Relaxed structures: CuAlO2

In CuAlO2, every Cu atom was replaced by Na or Ag. Each began in the structure of CuAlO2, and the atoms and the lattice relaxed within its symmetry.

NaAlO2 (R-3m), unstable to distortion according to a learned potential, relaxed in PBE (VASP):
{"group": "R-3m", "cell": {"a": 2.933, "c": 18.499}, "sites": [["Al", "3b", 0, 0, 0.5], ["Na", "3a", 0, 0, 0], ["O", "6c", 0, 0, 0.1137]]}

NaAlO2 (R-3m), held on the lattice of CuAlO2, relaxed in PBE (VASP):
{"group": "R-3m", "cell": {"a": 2.882, "c": 17.119}, "sites": [["Al", "3b", 0, 0, 0.5], ["Na", "3a", 0, 0, 0], ["O", "6c", 0, 0, 0.1132]]}
